Relaxed structures: BeHg4Se3S2

Hydrostatic pressure was applied to BeHg4Se3S2. The atoms and the lattice relaxed at each pressure.

BeHg4Se3S2 (Imm2), relaxed in SG4 (VASP):
{"group": "Imm2", "cell": {"a": 4.024, "b": 4.076, "c": 30.156}, "sites": [["Be", "2a", 0, 0, 0.5942], ["Hg", "2a", 0, 0, 0.0119], ["Hg", "2a", 0, 0, 0.1866], ["Hg", "2a", 0, 0, 0.4102], ["Hg", "2a", 0, 0, 0.7984], ["S", "2b", 0, 0.5, 0.0626], ["S", "2b", 0, 0.5, 0.4604], ["Se", "2b", 0, 0.5, 0.242], ["Se", "2b", 0, 0.5, 0.63], ["Se", "2b", 0, 0.5, 0.8536]]}

BeHg4Se3S2 (Imm2), at 1 GPa, relaxed in r2SCAN (VASP):
{"group": "Imm2", "cell": {"a": 4.029, "b": 4.075, "c": 30.404}, "sites": [["Be", "2a", 0, 0, 0.5945], ["Hg", "2a", 0, 0, 0.0116], ["Hg", "2a", 0, 0, 0.1869], ["Hg", "2a", 0, 0, 0.4098], ["Hg", "2a", 0, 0, 0.7984], ["S", "2b", 0, 0.5, 0.0625], ["S", "2b", 0, 0.5, 0.4602], ["Se", "2b", 0, 0.5, 0.2421], ["Se", "2b", 0, 0.5, 0.6304], ["Se", "2b", 0, 0.5, 0.8536]]}

BeHg4Se3S2 (Imm2), at 1 GPa, relaxed in PBEsol (VASP):
{"group": "Imm2", "cell": {"a": 4.005, "b": 4.056, "c": 30.057}, "sites": [["Be", "2a", 0, 0, 0.5943], ["Hg", "2a", 0, 0, 0.0118], ["Hg", "2a", 0, 0, 0.1868], ["Hg", "2a", 0, 0, 0.4101], ["Hg", "2a", 0, 0, 0.7984], ["S", "2b", 0, 0.5, 0.0626], ["S", "2b", 0, 0.5, 0.4603], ["Se", "2b", 0, 0.5, 0.242], ["Se", "2b", 0, 0.5, 0.6301], ["Se", "2b", 0, 0.5, 0.8536]]}

BeHg4Se3S2 (Imm2), at 1 GPa, relaxed in SG4 (VASP):
{"group": "Imm2", "cell": {"a": 3.995, "b": 4.05, "c": 30.069}, "sites": [["Be", "2a", 0, 0, 0.5942], ["Hg", "2a", 0, 0, 0.0121], ["Hg", "2a", 0, 0, 0.1865], ["Hg", "2a", 0, 0, 0.4103], ["Hg", "2a", 0, 0, 0.7984], ["S", "2b", 0, 0.5, 0.0628], ["S", "2b", 0, 0.5, 0.4605], ["Se", "2b", 0, 0.5, 0.2419], ["Se", "2b", 0, 0.5, 0.6298], ["Se", "2b", 0, 0.5, 0.8536]]}

BeHg4Se3S2 (Imm2), at 2 GPa, relaxed in r2SCAN (VASP):
{"group": "Imm2", "cell": {"a": 4.002, "b": 4.05, "c": 30.328}, "sites": [["Be", "2a", 0, 0, 0.5945], ["Hg", "2a", 0, 0, 0.0117], ["Hg", "2a", 0, 0, 0.1868], ["Hg", "2a", 0, 0, 0.4099], ["Hg", "2a", 0, 0, 0.7984], ["S", "2b", 0, 0.5, 0.0626], ["S", "2b", 0, 0.5, 0.4602], ["Se", "2b", 0, 0.5, 0.2421], ["Se", "2b", 0, 0.5, 0.6303], ["Se", "2b", 0, 0.5, 0.8535]]}

BeHg4Se3S2 (Imm2), at 2 GPa, relaxed in PBEsol (VASP):
{"group": "Imm2", "cell": {"a": 3.979, "b": 4.031, "c": 29.981}, "sites": [["Be", "2a", 0, 0, 0.5942], ["Hg", "2a", 0, 0, 0.0119], ["Hg", "2a", 0, 0, 0.1867], ["Hg", "2a", 0, 0, 0.4102], ["Hg", "2a", 0, 0, 0.7984], ["S", "2b", 0, 0.5, 0.0627], ["S", "2b", 0, 0.5, 0.4603], ["Se", "2b", 0, 0.5, 0.242], ["Se", "2b", 0, 0.5, 0.63], ["Se", "2b", 0, 0.5, 0.8536]]}

BeHg4Se3S2 (Imm2), at 2 GPa, relaxed in SG4 (VASP):
{"group": "Imm2", "cell": {"a": 3.967, "b": 4.025, "c": 29.999}, "sites": [["Be", "2a", 0, 0, 0.5942], ["Hg", "2a", 0, 0, 0.0122], ["Hg", "2a", 0, 0, 0.1865], ["Hg", "2a", 0, 0, 0.4103], ["Hg", "2a", 0, 0, 0.7984], ["S", "2b", 0, 0.5, 0.0629], ["S", "2b", 0, 0.5, 0.4605], ["Se", "2b", 0, 0.5, 0.2418], ["Se", "2b", 0, 0.5, 0.6297], ["Se", "2b", 0, 0.5, 0.8536]]}

BeHg4Se3S2 (Imm2), at 4 GPa, relaxed in r2SCAN (VASP):
{"group": "Imm2", "cell": {"a": 3.951, "b": 4.003, "c": 30.214}, "sites": [["Be", "2a", 0, 0, 0.5945], ["Hg", "2a", 0, 0, 0.0119], ["Hg", "2a", 0, 0, 0.1867], ["Hg", "2a", 0, 0, 0.4099], ["Hg", "2a", 0, 0, 0.7983], ["S", "2b", 0, 0.5, 0.0628], ["S", "2b", 0, 0.5, 0.4603], ["Se", "2b", 0, 0.5, 0.2419], ["Se", "2b", 0, 0.5, 0.6301], ["Se", "2b", 0, 0.5, 0.8535]]}

BeHg4Se3S2 (Imm2), at 4 GPa, relaxed in PBEsol (VASP):
{"group": "Imm2", "cell": {"a": 3.928, "b": 3.986, "c": 29.873}, "sites": [["Be", "2a", 0, 0, 0.5942], ["Hg", "2a", 0, 0, 0.0121], ["Hg", "2a", 0, 0, 0.1866], ["Hg", "2a", 0, 0, 0.4103], ["Hg", "2a", 0, 0, 0.7984], ["S", "2b", 0, 0.5, 0.0629], ["S", "2b", 0, 0.5, 0.4604], ["Se", "2b", 0, 0.5, 0.2418], ["Se", "2b", 0, 0.5, 0.6297], ["Se", "2b", 0, 0.5, 0.8536]]}

BeHg4Se3S2 (Imm2), at 4 GPa, relaxed in SG4 (VASP):
{"group": "Imm2", "cell": {"a": 3.915, "b": 3.979, "c": 29.905}, "sites": [["Be", "2a", 0, 0, 0.5942], ["Hg", "2a", 0, 0, 0.0124], ["Hg", "2a", 0, 0, 0.1864], ["Hg", "2a", 0, 0, 0.4104], ["Hg", "2a", 0, 0, 0.7984], ["S", "2b", 0, 0.5, 0.0631], ["S", "2b", 0, 0.5, 0.4605], ["Se", "2b", 0, 0.5, 0.2416], ["Se", "2b", 0, 0.5, 0.6294], ["Se", "2b", 0, 0.5, 0.8536]]}
